Relaxed structures: CmPt2

One point defect at a time was put into CmPt2: Pt vacancy; Cm-on-Pt antisite; Pt-on-Cm antisite. The perfect cell has 24 atoms. Its lattice was held, and the atoms relaxed.

CmPt2 (Fd-3m), spin-polarized, relaxed in PBEsol (our DFT code):
{"group": "Fd-3m", "origin": 2, "cell": {"a": 7.629}, "sites": [["Cm", "8a", 0.125, 0.125, 0.125], ["Pt", "16d", 0, 0, 0.5]]}

CmPt2 (Fd-3m), spin-polarized, relaxed in LDA (our DFT code):
{"group": "Fd-3m", "origin": 2, "cell": {"a": 7.567}, "sites": [["Cm", "8a", 0.125, 0.125, 0.125], ["Pt", "16d", 0, 0, 0.5]]}

CmPt2 (Fd-3m), spin-polarized, relaxed in r2SCAN (VASP):
{"group": "Fd-3m", "origin": 2, "cell": {"a": 7.703}, "sites": [["Cm", "8a", 0.125, 0.125, 0.125], ["Pt", "16d", 0, 0, 0.5]]}

A neutral Pt vacancy in CmPt2 (Fd-3m), 24-atom cell, spin-polarized, relaxed in PBEsol (our DFT code):
{"group": "R-3m", "cell": {"a": 10.789, "c": 13.214}, "sites": [["Cm", "6c", 0, 0, 0.375], ["Cm", "18h", 0.0014, 0.5007, 0.6237], ["Pt", "9e", 0, 0.5, 0], ["Pt", "18g", 0, 0.2509, 0.5], ["Pt", "18h", 0.0822, 0.1644, 0.1613]]}

A neutral Pt vacancy in CmPt2 (Fd-3m), 24-atom cell, spin-polarized, relaxed in LDA (our DFT code):
{"group": "R-3m", "cell": {"a": 10.701, "c": 13.106}, "sites": [["Cm", "6c", 0, 0, 0.3746], ["Cm", "18h", 0.0021, 0.501, 0.6237], ["Pt", "9e", 0, 0.5, 0], ["Pt", "18g", 0, 0.2508, 0.5], ["Pt", "18h", 0.0823, 0.1645, 0.1606]]}

A neutral Pt vacancy in CmPt2 (Fd-3m), 24-atom cell, spin-polarized, relaxed in r2SCAN (VASP):
{"group": "R-3m", "cell": {"a": 10.894, "c": 13.342}, "sites": [["Cm", "6c", 0, 0, 0.3753], ["Cm", "18h", 0.0018, 0.5009, 0.6237], ["Pt", "9e", 0, 0.5, 0], ["Pt", "18g", 0, 0.2509, 0.5], ["Pt", "18h", 0.0822, 0.1644, 0.1605]]}

A neutral Cm-on-Pt antisite in CmPt2 (Fd-3m), 24-atom cell, spin-polarized, relaxed in PBEsol (our DFT code):
{"group": "R-3m", "cell": {"a": 10.789, "c": 13.214}, "sites": [["Cm", "3a", 0, 0, 0], ["Cm", "6c", 0, 0, 0.3785], ["Cm", "18h", 0.0151, 0.5075, 0.3759], ["Pt", "9e", 0, 0.5, 0], ["Pt", "18g", 0, 0.249, 0.5], ["Pt", "18h", 0.085, 0.17, 0.1664]]}

A neutral Cm-on-Pt antisite in CmPt2 (Fd-3m), 24-atom cell, spin-polarized, relaxed in LDA (our DFT code):
{"group": "R-3m", "cell": {"a": 10.701, "c": 13.106}, "sites": [["Cm", "3a", 0, 0, 0], ["Cm", "6c", 0, 0, 0.3783], ["Cm", "18h", 0.0149, 0.5075, 0.3759], ["Pt", "9e", 0, 0.5, 0], ["Pt", "18g", 0, 0.2491, 0.5], ["Pt", "18h", 0.0849, 0.1699, 0.1662]]}

A neutral Cm-on-Pt antisite in CmPt2 (Fd-3m), 24-atom cell, spin-polarized, relaxed in r2SCAN (VASP):
{"group": "R-3m", "cell": {"a": 10.894, "c": 13.342}, "sites": [["Cm", "3a", 0, 0, 0], ["Cm", "6c", 0, 0, 0.3789], ["Cm", "18h", 0.016, 0.508, 0.3758], ["Pt", "9e", 0, 0.5, 0], ["Pt", "18g", 0, 0.2485, 0.5], ["Pt", "18h", 0.0854, 0.1708, 0.1663]]}

A neutral Pt-on-Cm antisite in CmPt2 (Fd-3m), 24-atom cell, spin-polarized, relaxed in PBEsol (our DFT code):
{"group": "P-43m", "cell": {"a": 7.629}, "sites": [["Cm", "3d", 0, 0, 0.5], ["Cm", "4e", 0.2729, 0.2729, 0.2729], ["Pt", "1b", 0.5, 0.5, 0.5], ["Pt", "4e", 0.1232, 0.1232, 0.8768], ["Pt", "12i", 0.1222, 0.3721, 0.6279]]}

A neutral Pt-on-Cm antisite in CmPt2 (Fd-3m), 24-atom cell, spin-polarized, relaxed in LDA (our DFT code):
{"group": "P-43m", "cell": {"a": 7.567}, "sites": [["Cm", "3d", 0, 0, 0.5], ["Cm", "4e", 0.2721, 0.2721, 0.2721], ["Pt", "1b", 0.5, 0.5, 0.5], ["Pt", "4e", 0.1233, 0.1233, 0.8767], ["Pt", "12i", 0.1225, 0.3723, 0.6277]]}

A neutral Pt-on-Cm antisite in CmPt2 (Fd-3m), 24-atom cell, spin-polarized, relaxed in r2SCAN (VASP):
{"group": "P-43m", "cell": {"a": 7.703}, "sites": [["Cm", "3d", 0, 0, 0.5], ["Cm", "4e", 0.2774, 0.2774, 0.2774], ["Pt", "1b", 0.5, 0.5, 0.5], ["Pt", "4e", 0.1225, 0.1225, 0.8775], ["Pt", "12i", 0.1198, 0.3704, 0.6296]]}
